Crystal record: PbCd2Se3 (C2/c)

The starting structure is that of CdSe (Fm-3m), with 1/3 of the Cd replaced by Pb in one ordered arrangement.

How was it computed?
Structure relaxed by r2SCAN in our DFT code. Also run on that structure: the hybrid HSE06 (VASP). Relaxed separately: PBEsol (our DFT code) and the machine-learned potential MACE-MPA-0.

Computing times, on virtual CPUs of a shared AMD EPYC server
Method | k-points | One run
r2SCAN (our DFT code) | 6×6×5 | 1.9 min on 2 CPUs
r2SCAN (VASP) | 6×6×5 | not given
PBEsol (our DFT code) | 6×6×5 | 2.3 min on 1 CPU
TM (VASP) | 6×6×5 | not given
r2SCAN (our DFT code, second run) | 6×6×5 | 86 s on 2 CPUs
HISS (our DFT code) | 3×3×3 | 1.7 min on 2 CPUs
HSE06 (VASP) | 3×3×3 | not given
MACE-MPA-0 | n/a | under 1 s on 1 CPU
One run is the wall time to compute the 12-atom cell from scratch, at fixed geometry with those k-points, plus any analysis of its bands, orbitals and charges, which differs between methods.

Spin-orbit coupling is left out of the properties listed below, though the crystal holds Pb.

Where are the atoms?
data_PbCd2Se3
_symmetry_space_group_name_H-M 'C2/c'
_symmetry_Int_Tables_number 15
_cell_length_a 7.15
_cell_length_b 12.471
_cell_length_c 7.127
_cell_angle_alpha 90
_cell_angle_beta 108.85
_cell_angle_gamma 90
loop_
_atom_site_label
_atom_site_fract_x
_atom_site_fract_y
_atom_site_fract_z
Se1 0.2279 0.0924 0.002
Se2 0.25 0.75 0
Cd1 0 0.0845 0.25
Cd2 0 0.7468 0.25
Pb1 0 0.4187 0.25

Cd has 6 Se at 2.77 to 2.98 Å; Pb has 6 Se at 2.96 to 3.06 Å.

What does the calculation predict?
Property | Method and value
Band gap (eV) | r2SCAN gives 0.23, HSE06 gives 0.49, PBEsol gives 0.00
Formation energy (eV/atom) | r2SCAN gives −0.658, PBEsol gives −0.495, MACE-MPA-0 gives −0.507
Volume per atom (Å³) | r2SCAN gives 25.06, PBEsol gives 24.21, MACE-MPA-0 gives 25.74
Bulk modulus (GPa) | MACE-MPA-0 gives 47
Highest TO phonon at Γ (cm⁻¹) | PBEsol gives 163, MACE-MPA-0 gives 143

What is known of its stability?
At 0 K, PBEsol finds no imaginary vibration at the zone centre.